Relaxed structures: PdPtGeSi

Biaxial strain was applied to PdPtGeSi in the (001) plane. Positive strain is tensile. Indices refer to the conventional cell of the ordered crystal (Pm). The atoms and the rest of the lattice relaxed, so that the only stress is the imposed one.

PdPtGeSi (Pm), +0.5% biaxial strain in the (001) plane, relaxed in PBEsol (GPAW):
{"group": "Pm", "cell": {"a": 5.718, "b": 3.582, "c": 6.041, "beta": 90.01}, "sites": [["Ge", "1a", 0.6841, 0, 0.0812], ["Ge", "1b", 0.816, 0.5, 0.5827], ["Pd", "1a", 0.0134, 0, 0.8063], ["Pd", "1a", 0.4922, 0, 0.6941], ["Pt", "1b", 0.0072, 0.5, 0.1884], ["Pt", "1b", 0.4864, 0.5, 0.3131], ["Si", "1a", 0.1831, 0, 0.4155], ["Si", "1b", 0.3176, 0.5, 0.9187]]}

PdPtGeSi (Pm), +1% biaxial strain in the (001) plane, relaxed in PBEsol (GPAW):
{"group": "Pm", "cell": {"a": 5.746, "b": 3.6, "c": 6.009, "beta": 90.02}, "sites": [["Ge", "1a", 0.685, 0, 0.0824], ["Ge", "1b", 0.8152, 0.5, 0.5837], ["Pd", "1a", 0.0135, 0, 0.8059], ["Pd", "1a", 0.4916, 0, 0.6943], ["Pt", "1b", 0.0077, 0.5, 0.1884], ["Pt", "1b", 0.4862, 0.5, 0.3129], ["Si", "1a", 0.1833, 0, 0.4144], ["Si", "1b", 0.3176, 0.5, 0.9179]]}

PdPtGeSi (Pm), +1.5% biaxial strain in the (001) plane, relaxed in PBEsol (GPAW):
{"group": "Pm", "cell": {"a": 5.775, "b": 3.618, "c": 5.978, "beta": 90.04}, "sites": [["Ge", "1a", 0.6859, 0, 0.0837], ["Ge", "1b", 0.8144, 0.5, 0.5847], ["Pd", "1a", 0.0135, 0, 0.8055], ["Pd", "1a", 0.491, 0, 0.6946], ["Pt", "1b", 0.0083, 0.5, 0.1883], ["Pt", "1b", 0.486, 0.5, 0.3128], ["Si", "1a", 0.1835, 0, 0.4134], ["Si", "1b", 0.3175, 0.5, 0.9171]]}

PdPtGeSi (Pm), +1.5% biaxial strain in the (001) plane, other dimensions held, relaxed in PBEsol (GPAW):
{"group": "Pm", "cell": {"a": 5.775, "b": 3.618, "c": 6.073, "beta": 90.0}, "sites": [["Ge", "1a", 0.686, 0, 0.9178], ["Ge", "1b", 0.8142, 0.5, 0.4172], ["Pd", "1a", 0.0118, 0, 0.1949], ["Pd", "1a", 0.4896, 0, 0.3047], ["Pt", "1b", 0.0096, 0.5, 0.8107], ["Pt", "1b", 0.4877, 0.5, 0.6877], ["Si", "1a", 0.185, 0, 0.5857], ["Si", "1b", 0.3161, 0.5, 0.0814]]}
